Trigonal VW2Si3C6 from first principles

This crystal was derived from NbMo2Si3C6 (P3m1; itself made from SiC by substitution) by replacing Nb by V, then replacing Mo by W.

Method
r2SCAN: meta-GGA DFT (VASP), gave the structure
HSE06: hybrid DFT (VASP), at the r2SCAN geometry
PBEsol: plane-wave DFT (Quantum ESPRESSO), relaxed for itself
PET-MAD-S 1.6: machine-learned potential, relaxed for itself

Computing times, on virtual CPUs of a shared Intel Xeon server
Method | k-points | One run
r2SCAN (VASP) | 11×11×2 | not given
r2SCAN (GPAW) | 11×11×2 | 2.3 min on 8 CPUs
PBEsol (Quantum ESPRESSO) | 11×11×2 | not given
OFR2 (VASP) | 11×11×2 | not given
SCAN (VASP) | 11×11×2 | not given
HSE06 (VASP) | 10×10×2 | not given
PET-MAD-S 1.6 | n/a | under 1 s on 1 CPU
PBEsol+DMFT (w2dynamics) | 14×14×2 | not given
One run is the wall time to compute the 12-atom cell from scratch, at fixed geometry with those k-points, plus any analysis of its bands, orbitals and charges, which differs between methods. HSE06 (VASP) takes its exact exchange from every second k-point along each axis. DMFT's k-points and times are for primitive cells, which can have fewer atoms, and one run covers its bands and all the iterations of its loop.

The formation energy's elemental references include diamond-cubic C. HSE06 tends to make a metal's bands too wide and its moments too large, so a GGA is often nearer to measurement. The density of states is a broadened average over interpolated bands, and can be 20% or more from the value at the Fermi level itself.

Structure
The crystal is trigonal (P3m1). Its primitive cell in extended XYZ format, in Å:
12
Lattice="3.1023 0 0 -1.5512 2.6867 0 0 0 16.3774" pbc="T T T"
C 0 0 14.563
C 0 0 6.258
C 0 1.791 11.488
C 1.551 0.896 3.206
C 1.551 0.896 8.984
C 0 1.791 0.692
Si 1.551 0.896 10.902
Si 0 1.791 2.623
Si 0 0 0.098
V 0 0 8.177
W 0 1.791 13.608
W 1.551 0.896 5.32

Stability
At 0 K, PET-MAD-S 1.6 finds no imaginary vibration in a supercell of 48 atoms. In r2SCAN it is unstable against its elements.

Properties
Method | Formation energy (eV/atom) | Volume per atom (Å³) | Bulk modulus (GPa) | Density of states within 0.4 eV of E_F (states/eV per atom)
r2SCAN | 0.113 | 11.38 | n/a | 0.38
HSE06 | n/a | n/a | n/a | 0.27
PBEsol | 0.198 | 11.25 | n/a | 0.41
PET-MAD-S 1.6 | 0.080 | 11.24 | 225 | n/a

It has no band gap in r2SCAN, and the states at the Fermi level are mainly W d and V d. It has none in HSE06 either. Dynamical mean-field theory (PBEsol+DMFT in w2dynamics; U = 4.9 eV and J = 0.64 eV on V d) describes the paramagnet at 600 K. Such results depend on U and J. The paramagnet is a Fermi liquid. It has a mass enhancement of 1.1 and no large unscreened d moment.